Computed properties of Cu2Hg4Al2Te3Se5 (Pm)

This crystal was built from CuHg2AlTe4 (Pmn21) by replacing 62.5% of the Te by Se in an ordered pattern.

r2SCAN: meta-GGA DFT (VASP), gave the structure
HSE06: hybrid DFT (VASP), at the r2SCAN geometry
PBEsol: plane-wave DFT (Quantum ESPRESSO), relaxed for itself

Computing times, on virtual CPUs of a shared Intel Xeon server
Method | k-points | One run
r2SCAN (VASP) | 3×3×4 | not given
r2SCAN (GPAW) | 3×3×4 | 9.6 min on 8 CPUs
PBEsol (Quantum ESPRESSO) | 3×3×4 | not given
r2SCAN-L (VASP) | 3×3×4 | not given
mBJ (VASP) | 3×3×4 | not given
B1WC (VASP) | 2×2×2 | not given
HSE06 (VASP) | 2×2×2 | not given
One run is the wall time to compute the 16-atom cell from scratch, at fixed geometry with those k-points, plus any analysis of its bands, orbitals and charges, which differs between methods.

Spin-orbit coupling is left out of the properties listed below, though the crystal holds Hg and Te.

Property | r2SCAN | HSE06 | PBEsol
Band gap (eV) | 0.22 | 0.74 | 0.00
Formation energy (eV/atom) | −0.399 | n/a | −0.290
Volume per atom (Å³) | 27.44 | n/a | 26.85

The r2SCAN gap is so narrow that the bands may be crossed or inverted.

At 0 K, the machine-learned potential PET-OMat-S finds no imaginary vibration at the zone centre. Its r2SCAN energy of mixing from CuHg2AlTe4 and CuHg2AlSe4 in the Pmn21 structure is +22 meV/atom.

data_Cu2Hg4Al2Te3Se5
_symmetry_space_group_name_H-M 'Pm'
_symmetry_Int_Tables_number 6
_cell_length_a 7.051
_cell_length_b 8.393
_cell_length_c 7.42
_cell_angle_alpha 90
_cell_angle_beta 90.29
_cell_angle_gamma 90
loop_
_atom_site_label
_atom_site_fract_x
_atom_site_fract_y
_atom_site_fract_z
Al1 0.5092 0 0.8206
Al2 0.9866 0.5 0.1896
Cu1 0.9796 0 0.1508
Cu2 0.486 0.5 0.8259
Te1 0.3469 0 0.1373
Te2 0.8487 0.5 0.8578
Se1 0.85 0 0.8491
Te3 0.3546 0.5 0.1471
Se2 0.8991 0.2465 0.3226
Se3 0.4005 0.2452 0.68
Hg1 0.5198 0.2457 0.3344
Hg2 0.0197 0.2462 0.674